Nb2IrGe2 (P4/mbm)

Nb2IrGe2 was built from Ti2IrGe2 (P4/mbm) by replacing Ti by Ta, then replacing Ta by Nb.

r2SCAN: meta-GGA DFT (VASP), gave the structure
PBEsol: plane-wave DFT (GPAW), relaxed for itself
MACE-MPA-0: machine-learned potential, relaxed for itself
BEEF-vdW: plane-wave DFT (VASP), relaxed for itself

Computing times, on virtual CPUs of a shared AMD EPYC server
Method | k-points | One run
r2SCAN (VASP) | 6×6×8 | not given
PBEsol (GPAW) | 6×6×8 | 2.6 min on 2 CPUs
BEEF-vdW (VASP) | 6×6×8 | not given
MACE-MPA-0 | n/a | under 1 s on 1 CPU
One run is the wall time to compute the 10-atom cell from scratch, at fixed geometry with those k-points, plus any analysis of its bands, orbitals and charges, which differs between methods.

BEEF-vdW is a GGA with nonlocal correlation for dispersion forces, fitted with surface chemistry in mind. The density of states is a broadened average over interpolated bands, and can be 20% or more from the value at the Fermi level itself.

{"space_group": "P4/mbm (No. 127)", "abc_angstrom": [6.239, 6.239, 4.149], "angles": [90, 90, 90], "sites": [["Nb", "4g", 0.3382, 0.1618, 0], ["Ge", "4h", 0.1387, 0.3613, 0.5], ["Ir", "2b", 0, 0, 0.5]]}

At 0 K, MACE-MPA-0 finds it unstable, with imaginary vibration in a supercell of 80 atoms (down to 38i cm⁻¹).

Property | Method and value
Formation energy (eV/atom) | r2SCAN gives −0.391, PBEsol gives −0.395, MACE-MPA-0 gives −0.331, BEEF-vdW gives −0.310
Volume per atom (Å³) | r2SCAN gives 16.15, PBEsol gives 15.84, MACE-MPA-0 gives 16.11, BEEF-vdW gives 16.43
Bulk modulus (GPa) | MACE-MPA-0 gives 183
Density of states at E_F (states/eV per atom) | r2SCAN gives 0.77, PBEsol gives 0.85, BEEF-vdW gives 0.88

It has no band gap in r2SCAN, and the states at the Fermi level are mainly Nb d and Ir d.